Relaxed structures from a DFT study of Ir on Hf's site in HfO2 (P21/c)

They can include metastable forms and reference structures, such as a clean host or a free molecule. Learned potentials proposed many of the starting structures, and made any amorphous part.

A periodic cell (Hf23IrO48, charge -3), relaxed in r2SCAN:
72
Lattice="5.9776 -5.1817 -5.2301 5.9776 5.1817 -5.2301 3.3847 0 10.4407" pbc="T T T"
O 8.482 0.841 -7.036
Hf 10.241 -0.213 -6.773
Hf 7.31 -2.858 -6.324
Hf 7.307 2.428 -6.325
O 9.036 -1.74 -6.076
O 10.795 1.282 -5.346
O 6.153 3.842 -5.289
O 11.328 -1.267 -5.161
O 6.249 -1.234 -5.152
O 8.031 -3.38 -4.42
O 8.02 1.796 -4.394
Hf 9.766 -2.36 -4.17
Hf 12.146 0.282 -3.854
Hf 6.881 0.22 -3.731
O 8.624 -0.805 -3.484
Ir 7.053 -4.796 -3.295
O 10.394 1.344 -2.755
O 5.324 1.376 -2.761
O 5.258 -3.822 -2.704
O 5.825 -1.338 -2.562
O 10.911 -1.329 -2.551
O 5.872 3.879 -2.513
O 2.519 0.847 -1.849
O 7.584 0.778 -1.786
O 12.706 0.826 -1.85
Hf 4.247 -0.235 -1.582
Hf 9.378 -0.209 -1.583
Hf 14.474 -0.21 -1.554
Hf 6.466 -2.88 -1.076
Hf 6.458 2.373 -1.117
O 8.231 -1.856 -0.909
O 3.082 -1.741 -0.862
O 8.271 3.289 -0.946
O 7.352 -4.662 -0.506
O 10.013 1.249 -0.154
O 4.878 1.25 -0.149
O 5.381 -1.232 0.023
O 10.476 -1.23 0.085
O 12.314 1.732 0.758
O 7.16 1.789 0.793
Hf 8.951 2.798 1.022
O 6.98 -3.031 1.136
Hf 8.884 -2.358 1.078
Hf 3.817 -2.334 1.082
Hf 5.986 0.219 1.503
Hf 11.161 0.23 1.493
O 2.737 -0.75 1.707
O 7.835 -0.679 1.692
O 12.865 -0.869 1.783
O 7.791 4.301 1.768
O 9.579 -3.868 2.395
O 4.418 1.36 2.474
O 9.595 1.365 2.457
O 10.035 -1.356 2.694
O 4.983 -1.319 2.66
O 10.098 3.858 2.651
O 6.76 0.898 3.374
Hf 8.481 -0.197 3.646
Hf 3.028 -0.092 3.659
Hf 5.579 -2.782 4.046
Hf 5.557 2.377 4.099
O 7.293 -1.683 4.336
O 7.228 3.505 4.391
O 9.001 -3.791 4.894
O 9.126 1.233 5.066
O 4.019 1.286 5.072
O 4.519 -1.266 5.316
O 6.355 1.725 5.977
Hf 8.11 -2.414 6.238
Hf 8.09 2.869 6.231
Hf 5.171 0.206 6.666
O 6.913 -0.867 6.957

A periodic cell (Hf23IrO48, charge +3, net moment 2 μB), relaxed in HSE06:
72
Lattice="5.9776 -5.1817 -5.2301 5.9776 5.1817 -5.2301 3.3847 0 10.4407" pbc="T T T"
O 8.517 0.898 -7.049
Hf 10.158 -0.248 -6.737
Hf 7.277 -2.771 -6.344
Hf 7.337 2.363 -6.332
O 8.997 -1.755 -5.98
O 10.834 1.286 -5.386
O 6.209 -1.268 -5.118
O 11.323 -1.259 -5.145
O 6.287 4.049 -5.026
O 7.969 -3.609 -4.393
O 8.054 1.733 -4.417
Hf 9.794 2.741 -4.194
Hf 9.825 -2.371 -4.113
Hf 6.872 0.21 -3.696
Hf 12.014 0.204 -3.73
O 8.565 -0.932 -3.421
O 5.395 -3.906 -2.811
O 10.441 1.305 -2.767
O 5.318 1.388 -2.701
O 5.872 3.969 -2.565
O 10.924 -1.354 -2.529
O 5.747 -1.333 -2.505
O 7.561 -4.327 -1.958
O 2.487 0.9 -1.781
O 7.629 0.86 -1.826
O 12.747 0.888 -1.847
Hf 14.425 -0.222 -1.576
Hf 4.203 -0.18 -1.512
Hf 9.35 -0.221 -1.547
Hf 6.439 -2.734 -1.081
Hf 6.482 2.366 -1.08
O 3.047 -1.699 -0.777
O 8.17 -1.737 -0.823
O 8.16 3.495 -0.835
O 4.865 1.262 -0.092
O 9.995 1.262 -0.145
O 5.375 -1.265 0.108
O 10.473 -1.258 0.094
O 7.215 -3.511 0.72
O 7.195 1.712 0.774
O 12.306 1.709 0.77
Hf 8.897 -2.364 1.077
Hf 8.92 2.789 1.078
Hf 6.01 0.22 1.519
Hf 11.125 0.209 1.497
Ir 0.866 0.22 1.552
O 7.699 -0.896 1.813
O 12.837 -0.902 1.847
O 2.388 -0.802 1.755
O 7.733 4.289 1.803
O 9.523 -3.827 2.536
O 4.399 1.317 2.507
O 9.572 1.322 2.477
O 4.779 -1.333 2.685
O 10.042 -1.323 2.711
O 10.033 3.847 2.746
O 6.733 0.867 3.403
Hf 8.467 -0.192 3.68
Hf 3.393 -0.191 3.752
Hf 5.568 -2.811 4.118
Hf 5.59 2.38 4.147
O 7.3 -1.727 4.41
O 7.351 3.447 4.431
O 4.005 1.255 5.124
O 9.144 1.291 5.103
O 9.175 -4.005 5.241
O 4.496 -1.249 5.337
O 6.311 1.731 6.037
Hf 7.985 -2.317 6.288
Hf 8.018 2.792 6.309
Hf 5.13 0.223 6.772
O 6.841 -0.844 7.041

A periodic cell (Hf23IrO48, charge +2, net moment 3 μB), relaxed in HSE06:
72
Lattice="5.9776 -5.1817 -5.2301 5.9776 5.1817 -5.2301 3.3847 0 10.4407" pbc="T T T"
O 8.506 0.895 -7.041
Hf 10.14 -0.268 -6.725
Hf 7.339 2.377 -6.337
O 8.969 -1.764 -5.959
O 10.837 1.267 -5.404
O 11.298 -1.281 -5.126
O 6.213 -1.195 -5.137
O 6.269 4.19 -4.958
O 7.879 -3.676 -4.36
O 8.05 1.736 -4.421
Hf 9.803 2.736 -4.186
Hf 9.777 -2.394 -4.121
Hf 6.868 0.223 -3.703
Hf 12.005 0.197 -3.739
O 8.555 -0.931 -3.418
O 5.426 -3.955 -2.859
O 10.41 1.295 -2.777
O 5.318 1.376 -2.713
O 5.762 -1.357 -2.521
O 10.907 -1.364 -2.536
O 5.895 3.906 -2.488
O 12.701 0.883 -1.871
O 7.616 -4.364 -1.835
O 7.622 0.846 -1.813
O 2.492 0.895 -1.798
Hf 14.44 -0.127 -1.555
Hf 4.2 -0.2 -1.539
Hf 9.35 -0.219 -1.549
Hf 6.432 -2.748 -1.096
Hf 6.481 2.344 -1.06
O 8.173 -1.753 -0.843
O 3.043 -1.694 -0.766
O 8.173 3.474 -0.813
O 4.862 1.244 -0.098
O 9.989 1.26 -0.14
O 5.379 -1.278 0.095
O 10.478 -1.251 0.087
O 7.19 -3.483 0.739
O 7.192 1.714 0.794
O 12.309 1.702 0.772
Hf 8.897 -2.368 1.056
Hf 8.909 2.808 1.1
Hf 6.008 0.212 1.511
Hf 11.122 0.216 1.495
Ir 0.97 0.116 1.741
O 2.529 -0.883 1.826
O 7.712 -0.882 1.799
O 7.731 4.313 1.794
O 12.835 -0.908 1.866
O 9.568 -3.845 2.415
O 4.395 1.295 2.491
O 9.579 1.33 2.476
O 4.859 -1.352 2.698
O 10.022 -1.326 2.697
O 10.027 3.861 2.771
O 6.748 0.905 3.377
Hf 8.461 -0.184 3.678
Hf 3.452 -0.231 3.775
Hf 5.58 -2.819 4.129
Hf 10.604 -2.804 4.066
Hf 5.616 2.403 4.134
O 7.228 -1.637 4.42
O 7.362 3.499 4.44
O 8.975 -3.729 4.898
O 4.05 1.262 5.087
O 9.139 1.344 5.09
O 4.498 -1.258 5.357
O 6.348 1.738 6.017
Hf 8.044 -2.371 6.231
Hf 8.039 2.823 6.302
Hf 5.175 0.222 6.749
O 6.86 -0.871 7.039

A periodic cell (Hf23IrO48, charge +1), relaxed in HSE06:
72
Lattice="5.9776 -5.1817 -5.2301 5.9776 5.1817 -5.2301 3.3847 0 10.4407" pbc="T T T"
O 8.49 0.878 -7.039
Hf 10.185 -0.221 -6.753
Hf 7.317 -2.819 -6.295
Hf 7.317 2.38 -6.32
O 9.015 -1.744 -6.021
O 10.833 1.278 -5.363
O 6.211 -1.264 -5.107
O 11.324 -1.255 -5.138
O 6.266 3.985 -5.086
O 8.033 -3.519 -4.425
O 8.047 1.719 -4.432
Hf 9.741 2.804 -4.164
Hf 9.751 -2.396 -4.133
Hf 6.872 0.221 -3.704
Hf 11.987 0.207 -3.719
O 8.584 -0.876 -3.426
O 5.324 -3.885 -2.752
O 10.43 1.334 -2.753
O 5.311 1.377 -2.721
O 5.853 3.923 -2.558
O 5.766 -1.33 -2.499
O 10.903 -1.343 -2.516
O 7.592 -4.274 -1.961
O 2.505 0.88 -1.822
O 7.62 0.877 -1.821
O 12.745 0.873 -1.826
Hf 4.214 -0.191 -1.524
Hf 9.336 -0.215 -1.544
Hf 14.451 -0.228 -1.548
Hf 6.426 -2.769 -1.088
Hf 6.458 2.386 -1.092
O 3.058 -1.719 -0.814
O 8.157 -1.724 -0.814
O 8.154 3.501 -0.822
O 4.884 1.26 -0.113
O 9.99 1.26 -0.138
O 5.36 -1.259 0.113
O 10.467 -1.26 0.101
O 7.206 -3.504 0.741
O 7.198 1.719 0.778
O 12.294 1.721 0.787
Hf 8.902 -2.376 1.082
Hf 8.916 2.809 1.069
Hf 6.019 0.222 1.512
Hf 11.122 0.208 1.512
Ir 0.859 0.228 1.58
O 7.712 -0.892 1.806
O 12.836 -0.885 1.816
O 2.498 -0.819 1.757
O 7.725 4.296 1.81
O 9.535 -3.845 2.531
O 4.441 1.33 2.498
O 9.56 1.331 2.48
O 4.844 -1.326 2.704
O 10.041 -1.336 2.721
O 10.039 3.846 2.714
O 6.748 0.859 3.406
Hf 3.365 -0.198 3.687
Hf 8.479 -0.215 3.688
Hf 5.574 -2.811 4.124
Hf 5.587 2.377 4.134
O 7.316 -1.751 4.406
O 7.324 3.449 4.411
O 3.993 1.253 5.1
O 9.129 1.274 5.094
O 9.18 -4.008 5.247
O 4.499 -1.246 5.321
O 6.317 1.733 6.018
Hf 8.018 -2.355 6.307
Hf 8.048 2.827 6.296
Hf 5.146 0.226 6.745
O 6.859 -0.855 7.017

A periodic cell (Hf23IrO48, net moment 1 μB), relaxed in HSE06:
72
Lattice="5.9776 -5.1817 -5.2301 5.9776 5.1817 -5.2301 3.3847 0 10.4407" pbc="T T T"
O 8.475 0.877 -7.023
Hf 10.176 -0.228 -6.75
Hf 7.275 -2.845 -6.307
Hf 7.305 2.406 -6.313
O 8.998 -1.748 -6.01
O 10.839 1.261 -5.365
O 11.308 -1.269 -5.126
O 6.215 -1.224 -5.114
O 6.244 4.034 -5.08
O 7.987 -3.543 -4.411
O 8.037 1.736 -4.421
Hf 9.764 2.793 -4.162
Hf 9.706 -2.419 -4.141
Hf 6.865 0.228 -3.707
Hf 11.981 0.198 -3.721
O 8.576 -0.874 -3.424
O 5.329 -3.911 -2.762
O 10.409 1.329 -2.754
O 5.307 1.361 -2.728
O 5.782 -1.345 -2.509
O 10.889 -1.345 -2.515
O 5.847 3.866 -2.51
O 7.649 -4.276 -1.863
O 2.506 0.87 -1.825
O 7.614 0.868 -1.812
O 12.714 0.874 -1.846
Hf 4.213 -0.209 -1.54
Hf 9.337 -0.216 -1.54
Hf 14.46 -0.175 -1.536
Hf 6.43 -2.788 -1.104
Hf 6.449 2.37 -1.078
O 3.061 -1.726 -0.811
O 8.157 -1.724 -0.817
O 8.158 3.484 -0.812
O 4.878 1.245 -0.116
O 9.983 1.26 -0.131
O 5.369 -1.267 0.103
O 10.47 -1.254 0.105
O 7.189 -3.485 0.759
O 7.196 1.718 0.791
O 12.289 1.716 0.792
Hf 8.903 -2.377 1.072
Hf 8.907 2.819 1.084
Hf 6.014 0.218 1.51
Hf 11.117 0.214 1.521
Ir 0.944 0.137 1.719
O 2.61 -0.863 1.798
O 7.72 -0.883 1.802
O 12.83 -0.886 1.827
O 7.719 4.306 1.801
O 9.569 -3.858 2.445
O 4.445 1.32 2.49
O 9.56 1.339 2.484
O 4.906 -1.339 2.713
O 10.026 -1.341 2.721
O 10.038 3.855 2.717
O 6.758 0.886 3.392
Hf 3.402 -0.219 3.705
Hf 8.472 -0.21 3.693
Hf 5.584 -2.816 4.132
Hf 5.598 2.391 4.126
O 7.264 -1.685 4.417
O 7.315 3.485 4.416
O 9.014 -3.815 4.989
O 4.024 1.26 5.082
O 9.124 1.297 5.092
O 4.495 -1.251 5.33
O 6.34 1.735 6.006
Hf 8.061 -2.403 6.276
Hf 8.062 2.851 6.289
Hf 5.176 0.224 6.73
O 6.874 -0.874 7.017

A periodic cell (Hf23IrO48, charge -1), relaxed in HSE06:
72
Lattice="5.9776 -5.1817 -5.2301 5.9776 5.1817 -5.2301 3.3847 0 10.4407" pbc="T T T"
O 8.469 0.864 -7.026
Hf 10.195 -0.228 -6.764
Hf 7.282 -2.865 -6.308
Hf 7.306 2.411 -6.319
O 9.004 -1.747 -6.018
O 10.86 1.244 -5.376
O 11.311 -1.28 -5.123
O 6.222 -1.214 -5.122
O 6.219 4.033 -5.117
O 7.979 -3.534 -4.409
O 8.042 1.74 -4.429
Hf 9.689 -2.429 -4.15
Hf 9.784 2.795 -4.168
Hf 6.87 0.23 -3.718
Hf 11.979 0.193 -3.731
O 8.58 -0.874 -3.428
O 5.295 -3.899 -2.767
O 10.406 1.323 -2.76
O 5.31 1.342 -2.743
O 5.8 -1.348 -2.52
O 10.888 -1.346 -2.513
O 5.829 3.822 -2.488
O 12.702 0.863 -1.856
O 7.676 -4.264 -1.791
O 2.515 0.858 -1.839
O 7.618 0.865 -1.821
Hf 4.222 -0.226 -1.554
Hf 9.34 -0.219 -1.544
Hf 14.467 -0.168 -1.546
Hf 6.438 -2.803 -1.122
Hf 6.443 2.358 -1.083
O 3.075 -1.746 -0.835
O 8.161 -1.715 -0.816
O 8.157 3.468 -0.819
O 4.878 1.237 -0.129
O 9.985 1.257 -0.137
O 5.379 -1.268 0.088
O 10.474 -1.254 0.103
O 7.181 -3.47 0.778
O 7.199 1.707 0.786
O 12.292 1.71 0.784
Hf 8.907 -2.384 1.063
Hf 8.906 2.815 1.072
Hf 6.014 0.206 1.506
Hf 11.12 0.214 1.519
O 2.706 -0.885 1.782
O 7.734 -0.881 1.797
O 12.827 -0.892 1.819
Ir 0.972 0.096 1.772
O 7.719 4.301 1.79
O 9.592 -3.878 2.403
O 4.458 1.316 2.476
O 9.561 1.337 2.475
O 10.026 -1.353 2.716
O 4.967 -1.348 2.712
O 10.044 3.847 2.699
O 6.776 0.898 3.376
Hf 3.39 -0.235 3.678
Hf 8.476 -0.218 3.689
Hf 5.593 -2.816 4.125
Hf 5.601 2.383 4.115
O 7.242 -1.655 4.422
O 7.302 3.498 4.41
O 8.95 -3.734 4.864
O 4.043 1.258 5.064
O 9.127 1.298 5.081
O 4.488 -1.258 5.318
O 6.359 1.726 5.992
Hf 8.085 -2.426 6.267
Hf 8.08 2.866 6.275
Hf 5.192 0.217 6.704
O 6.884 -0.89 7.011

A periodic cell (Hf23IrO48, charge -2, net moment 1 μB), relaxed in HSE06:
72
Lattice="5.9776 -5.1817 -5.2301 5.9776 5.1817 -5.2301 3.3847 0 10.4407" pbc="T T T"
O 8.425 0.785 -7.016
Hf 10.266 -0.197 -6.8
Hf 7.362 -2.818 -6.296
Hf 7.321 2.334 -6.338
O 9.043 -1.7 -6.026
O 10.852 1.238 -5.273
O 6.184 3.79 -5.166
O 6.23 -1.28 -5.12
O 11.387 -1.241 -5.1
O 8.04 1.749 -4.415
O 8.056 -3.304 -4.341
Hf 9.821 -2.325 -4.15
Hf 9.775 2.819 -4.155
Hf 4.682 -2.431 -4.092
Hf 6.884 0.195 -3.732
Hf 11.991 0.241 -3.689
O 8.645 -0.821 -3.435
O 5.323 1.259 -2.77
O 10.416 1.352 -2.707
O 5.081 -3.715 -2.56
O 5.847 -1.319 -2.523
O 10.919 -1.32 -2.497
O 5.64 3.693 -2.436
O 2.616 0.954 -1.903
O 7.613 0.853 -1.814
O 12.727 0.857 -1.796
O 7.596 -4.31 -1.611
Hf 4.24 -0.234 -1.558
Hf 14.463 -0.232 -1.551
Hf 9.327 -0.216 -1.527
Hf 6.417 -2.838 -1.108
Hf 6.433 2.359 -1.109
O 3.081 -1.777 -0.863
O 8.179 3.411 -0.86
O 8.169 -1.719 -0.811
O 9.971 1.25 -0.122
O 4.871 1.258 -0.129
O 10.476 -1.261 0.106
O 5.362 -1.243 0.095
Ir 1.163 0.197 0.753
O 7.174 1.733 0.818
O 12.258 1.738 0.811
O 7.15 -3.396 0.879
Hf 8.901 -2.389 1.072
Hf 8.906 2.803 1.057
Hf 6.001 0.205 1.522
Hf 11.12 0.207 1.515
O 2.695 -0.763 1.68
O 7.744 -0.851 1.784
O 12.82 -0.87 1.763
O 7.752 4.331 1.781
O 9.586 -3.883 2.476
O 9.54 1.332 2.474
O 4.46 1.365 2.489
O 10.025 -1.372 2.715
O 4.93 -1.337 2.701
O 10.067 3.833 2.699
O 6.753 0.851 3.41
Hf 3.251 -0.174 3.627
Hf 8.469 -0.249 3.697
Hf 5.568 -2.789 4.137
Hf 5.587 2.363 4.129
O 7.289 -1.734 4.403
O 7.282 3.461 4.399
O 9.019 -3.895 5.063
O 9.132 1.213 5.082
O 4.017 1.255 5.098
O 4.484 -1.257 5.319
O 6.335 1.7 5.988
Hf 8.04 2.803 6.331
Hf 5.158 0.204 6.721
O 6.875 -0.891 7.009

A periodic cell (Hf23IrO48, charge -3), relaxed in HSE06:
72
Lattice="5.9776 -5.1817 -5.2301 5.9776 5.1817 -5.2301 3.3847 0 10.4407" pbc="T T T"
O 8.409 0.771 -6.999
Hf 10.261 -0.199 -6.786
Hf 7.322 2.357 -6.328
Hf 7.384 -2.88 -6.234
O 9.056 -1.702 -6.02
O 10.857 1.231 -5.259
O 6.134 3.719 -5.182
O 6.228 -1.283 -5.109
O 11.4 -1.242 -5.09
O 8.038 1.764 -4.408
O 8.041 -3.245 -4.286
Hf 9.779 2.824 -4.155
Hf 4.69 -2.439 -4.081
Hf 9.789 -2.325 -4.149
Hf 6.883 0.198 -3.734
Hf 12.004 0.235 -3.67
O 8.662 -0.775 -3.438
O 5.333 1.262 -2.771
O 10.42 1.358 -2.701
O 5.064 -3.708 -2.538
O 5.85 -1.315 -2.517
O 10.91 -1.316 -2.489
O 5.63 3.693 -2.425
O 2.668 0.995 -1.966
O 7.612 0.856 -1.806
O 12.735 0.86 -1.79
O 7.585 -4.318 -1.6
Hf 4.234 -0.231 -1.56
Hf 9.325 -0.211 -1.52
Hf 14.509 -0.231 -1.514
Hf 6.415 -2.84 -1.104
Hf 6.427 2.361 -1.106
O 3.123 -1.818 -0.894
O 8.18 3.413 -0.871
O 8.172 -1.723 -0.816
O 9.97 1.248 -0.117
O 4.874 1.257 -0.129
O 10.47 -1.263 0.115
O 5.37 -1.242 0.1
Ir 1.15 0.203 0.627
O 7.181 1.733 0.817
O 12.246 1.741 0.826
O 7.154 -3.399 0.882
Hf 8.91 -2.395 1.081
Hf 8.912 2.81 1.056
Hf 6.007 0.209 1.519
Hf 11.109 0.201 1.531
O 2.693 -0.748 1.628
O 7.742 -0.857 1.781
O 12.81 -0.868 1.775
O 7.765 4.324 1.794
O 9.593 -3.9 2.466
O 9.534 1.34 2.48
O 4.465 1.36 2.482
O 10.014 -1.386 2.721
O 4.93 -1.338 2.697
O 10.094 3.83 2.683
O 6.762 0.855 3.4
Hf 3.238 -0.171 3.593
Hf 8.481 -0.262 3.7
Hf 5.574 -2.797 4.141
Hf 5.589 2.363 4.12
O 7.277 -1.722 4.411
O 7.249 3.485 4.405
O 8.956 -3.869 5.06
O 9.134 1.19 5.085
O 4.01 1.254 5.085
O 4.481 -1.256 5.308
O 6.337 1.69 5.958
Hf 8.027 2.808 6.337
Hf 5.161 0.207 6.707
O 6.88 -0.889 7.003

A periodic cell (Hf23IrO48, charge +2, net moment 1 μB), relaxed in HSE06:
72
Lattice="5.9776 -5.1817 -5.2301 5.9776 5.1817 -5.2301 3.3847 0 10.4407" pbc="T T T"
O 8.504 0.89 -7.052
Hf 10.175 -0.231 -6.753
Hf 7.292 -2.783 -6.338
Hf 7.328 2.375 -6.323
O 9.006 -1.751 -5.994
O 10.833 1.282 -5.374
O 6.212 -1.27 -5.115
O 11.323 -1.256 -5.136
O 6.288 4.002 -5.056
O 7.977 -3.571 -4.398
O 8.062 1.694 -4.44
Hf 9.754 2.775 -4.179
Hf 9.807 -2.376 -4.119
Hf 6.873 0.214 -3.701
Hf 12.007 0.214 -3.723
O 8.568 -0.924 -3.418
O 5.362 -3.897 -2.78
O 10.435 1.321 -2.76
O 5.317 1.384 -2.713
O 5.859 3.949 -2.556
O 5.754 -1.331 -2.504
O 10.916 -1.344 -2.526
O 7.572 -4.302 -1.963
O 2.493 0.892 -1.796
O 7.627 0.872 -1.828
O 12.751 0.883 -1.836
Hf 14.446 -0.225 -1.555
Hf 4.207 -0.184 -1.517
Hf 9.342 -0.217 -1.545
Hf 6.424 -2.749 -1.082
Hf 6.473 2.384 -1.094
O 3.057 -1.712 -0.802
O 8.16 -1.729 -0.82
O 8.16 3.501 -0.825
O 4.869 1.267 -0.104
O 9.991 1.262 -0.142
O 5.365 -1.26 0.109
O 10.468 -1.258 0.093
O 7.212 -3.505 0.728
O 7.193 1.72 0.772
O 12.3 1.716 0.776
Hf 8.898 -2.369 1.073
Hf 8.918 2.803 1.073
Hf 6.014 0.224 1.511
Hf 11.123 0.212 1.502
Ir 0.886 0.235 1.565
O 7.705 -0.891 1.806
O 12.829 -0.896 1.832
O 2.446 -0.838 1.763
O 7.731 4.294 1.81
O 9.532 -3.831 2.529
O 4.426 1.329 2.501
O 9.564 1.329 2.479
O 4.816 -1.331 2.693
O 10.039 -1.325 2.711
O 10.037 3.848 2.727
O 6.741 0.863 3.403
Hf 3.379 -0.197 3.708
Hf 8.471 -0.2 3.682
Hf 5.572 -2.812 4.121
Hf 5.59 2.378 4.143
O 7.31 -1.737 4.408
O 7.34 3.449 4.42
O 3.998 1.254 5.108
O 9.134 1.28 5.099
O 9.192 -4.006 5.244
O 4.5 -1.246 5.325
O 6.317 1.734 6.028
Hf 8 -2.341 6.297
Hf 8.044 2.824 6.306
Hf 5.138 0.227 6.754
O 6.852 -0.847 7.027

A periodic cell (Hf23IrO48, charge +3, net moment 2 μB), relaxed in DD-RSH-CAM:
72
Lattice="5.9776 -5.1817 -5.2301 5.9776 5.1817 -5.2301 3.3847 0 10.4407" pbc="T T T"
O 8.505 0.909 -7.049
Hf 10.146 -0.24 -6.75
Hf 7.334 2.39 -6.314
O 8.994 -1.745 -5.96
O 10.86 1.277 -5.384
O 6.208 -1.285 -5.117
O 11.329 -1.256 -5.139
O 6.24 4.006 -5.046
O 7.984 -3.639 -4.397
O 8.076 1.733 -4.41
Hf 9.845 2.691 -4.221
Hf 9.871 -2.346 -4.116
Hf 6.881 0.209 -3.697
Hf 12.051 0.204 -3.721
Ir 6.773 -4.961 -3.649
O 8.559 -0.967 -3.409
O 5.349 -3.872 -2.785
O 10.472 1.29 -2.769
O 5.334 1.381 -2.707
O 5.815 3.959 -2.56
O 10.927 -1.351 -2.528
O 5.753 -1.322 -2.509
O 7.561 -4.32 -1.969
O 12.773 0.901 -1.852
O 2.49 0.907 -1.765
O 7.642 0.867 -1.843
Hf 4.213 -0.184 -1.517
Hf 9.35 -0.22 -1.547
Hf 14.439 -0.229 -1.549
Hf 6.455 -2.742 -1.103
Hf 6.484 2.366 -1.093
O 8.156 3.501 -0.852
O 3.063 -1.696 -0.765
O 8.17 -1.722 -0.81
O 10 1.269 -0.154
O 4.869 1.265 -0.093
O 5.384 -1.267 0.102
O 10.46 -1.254 0.098
O 7.225 -3.512 0.707
O 7.197 1.709 0.754
O 12.299 1.712 0.758
Hf 8.89 -2.363 1.076
Hf 8.92 2.789 1.073
Hf 6.018 0.216 1.514
Hf 11.125 0.219 1.499
O 2.351 -0.85 1.723
O 7.692 -0.902 1.827
O 7.743 4.279 1.82
O 12.805 -0.913 1.858
O 9.541 -3.825 2.538
O 4.405 1.312 2.497
O 9.572 1.33 2.473
O 4.749 -1.333 2.674
O 10.024 -1.314 2.71
O 10.033 3.851 2.744
O 6.736 0.882 3.385
Hf 8.459 -0.184 3.681
Hf 3.389 -0.176 3.767
Hf 5.577 -2.81 4.117
Hf 10.66 -2.749 4.072
Hf 5.595 2.384 4.158
O 7.286 -1.703 4.428
O 7.324 3.458 4.442
O 4.01 1.259 5.122
O 9.159 1.283 5.105
O 9.172 -4.003 5.255
O 4.484 -1.243 5.335
O 6.318 1.713 6.024
Hf 7.979 -2.323 6.296
Hf 8.019 2.805 6.311
Hf 5.135 0.221 6.776
O 6.834 -0.852 7.063

A periodic cell (Hf23IrO48, charge +2, net moment 3 μB), relaxed in DD-RSH-CAM:
72
Lattice="5.9776 -5.1817 -5.2301 5.9776 5.1817 -5.2301 3.3847 0 10.4407" pbc="T T T"
O 8.52 0.904 -7.064
Hf 10.139 -0.273 -6.72
Hf 7.354 2.371 -6.346
O 8.959 -1.757 -5.933
O 10.847 1.271 -5.413
O 11.288 -1.285 -5.117
O 6.2 -1.186 -5.139
O 6.242 4.222 -4.932
O 7.851 -3.717 -4.357
O 8.068 1.711 -4.447
Hf 9.806 2.728 -4.188
Hf 9.785 -2.391 -4.117
Hf 6.875 0.222 -3.705
Hf 12.011 0.198 -3.742
O 8.548 -0.949 -3.4
O 5.439 -3.959 -2.878
O 10.423 1.289 -2.783
O 5.332 1.371 -2.718
O 5.754 -1.356 -2.518
O 10.9 -1.361 -2.532
O 5.88 3.906 -2.464
O 12.708 0.903 -1.892
O 7.619 -4.362 -1.82
O 2.499 0.908 -1.815
O 7.635 0.861 -1.832
Hf 9.348 -0.216 -1.551
Hf 14.435 -0.116 -1.557
Hf 4.197 -0.201 -1.539
Hf 6.441 -2.746 -1.1
Hf 6.489 2.345 -1.062
O 8.165 -1.732 -0.823
O 8.169 3.479 -0.788
O 3.038 -1.684 -0.75
O 4.871 1.245 -0.101
O 10.002 1.262 -0.145
O 5.373 -1.284 0.097
O 10.47 -1.253 0.089
O 7.198 -3.492 0.726
O 7.201 1.697 0.778
O 12.319 1.687 0.75
Hf 8.894 -2.368 1.054
Hf 8.904 2.807 1.103
Hf 6.007 0.209 1.51
Hf 11.13 0.211 1.49
O 7.701 -0.895 1.817
Ir 0.977 0.098 1.76
O 7.721 4.301 1.811
O 2.514 -0.913 1.854
O 12.823 -0.933 1.889
O 9.583 -3.847 2.402
O 4.404 1.294 2.484
O 9.596 1.324 2.467
O 4.843 -1.352 2.7
O 10.009 -1.322 2.697
O 10.017 3.861 2.783
O 6.758 0.924 3.357
Hf 8.455 -0.177 3.678
Hf 3.443 -0.227 3.776
Hf 10.604 -2.795 4.049
Hf 5.58 -2.814 4.127
Hf 5.621 2.405 4.135
O 7.212 -1.614 4.439
O 7.355 3.519 4.46
O 8.962 -3.69 4.851
O 4.064 1.266 5.08
O 9.154 1.359 5.082
O 4.484 -1.259 5.363
O 6.361 1.723 5.997
Hf 8.046 -2.371 6.225
Hf 8.039 2.821 6.305
Hf 5.182 0.22 6.745
O 6.849 -0.887 7.057

A periodic cell (Hf23IrO48, charge +1), relaxed in DD-RSH-CAM:
72
Lattice="5.9776 -5.1817 -5.2301 5.9776 5.1817 -5.2301 3.3847 0 10.4407" pbc="T T T"
O 8.5 0.888 -7.054
Hf 10.184 -0.217 -6.753
Hf 7.32 -2.818 -6.293
Hf 7.324 2.383 -6.324
O 9.007 -1.735 -6.004
O 10.846 1.28 -5.369
O 6.2 -1.268 -5.103
O 11.311 -1.259 -5.134
O 6.255 3.983 -5.088
O 8.034 -3.541 -4.435
O 8.058 1.705 -4.449
Hf 9.741 2.803 -4.168
Hf 9.747 -2.402 -4.129
Hf 6.877 0.218 -3.703
Hf 11.993 0.205 -3.718
O 8.575 -0.891 -3.41
O 5.343 -3.891 -2.761
O 10.441 1.332 -2.756
O 5.323 1.378 -2.725
O 5.841 3.932 -2.554
O 5.755 -1.326 -2.495
O 10.893 -1.339 -2.512
O 7.592 -4.259 -1.987
O 2.513 0.892 -1.836
O 7.629 0.89 -1.837
O 12.753 0.889 -1.841
Hf 4.21 -0.189 -1.521
Hf 9.333 -0.214 -1.542
Hf 14.448 -0.225 -1.55
Hf 6.43 -2.765 -1.088
Hf 6.464 2.392 -1.093
O 3.055 -1.713 -0.803
O 8.148 -1.71 -0.797
O 8.147 3.514 -0.806
O 4.893 1.266 -0.119
O 9.999 1.262 -0.142
O 5.353 -1.259 0.117
O 10.457 -1.262 0.106
O 7.215 -3.517 0.725
O 7.205 1.709 0.762
O 12.302 1.709 0.773
Hf 8.898 -2.377 1.081
Hf 8.913 2.808 1.07
Hf 6.02 0.224 1.512
Hf 11.124 0.206 1.512
Ir 0.864 0.21 1.573
O 7.703 -0.903 1.821
O 12.828 -0.897 1.833
O 2.49 -0.833 1.772
O 7.717 4.283 1.825
O 9.545 -3.845 2.532
O 4.451 1.329 2.494
O 9.57 1.328 2.476
O 4.83 -1.325 2.705
O 10.03 -1.334 2.725
O 10.029 3.848 2.718
O 6.757 0.873 3.391
Hf 3.356 -0.191 3.68
Hf 8.475 -0.212 3.686
Hf 5.575 -2.808 4.127
Hf 5.587 2.377 4.135
O 7.306 -1.736 4.422
O 7.316 3.463 4.426
O 4.001 1.257 5.098
O 9.141 1.276 5.092
O 9.192 -4.012 5.262
O 4.487 -1.249 5.324
O 6.325 1.721 6.005
Hf 8.014 -2.357 6.309
Hf 8.047 2.828 6.296
Hf 5.146 0.224 6.743
O 6.851 -0.865 7.032
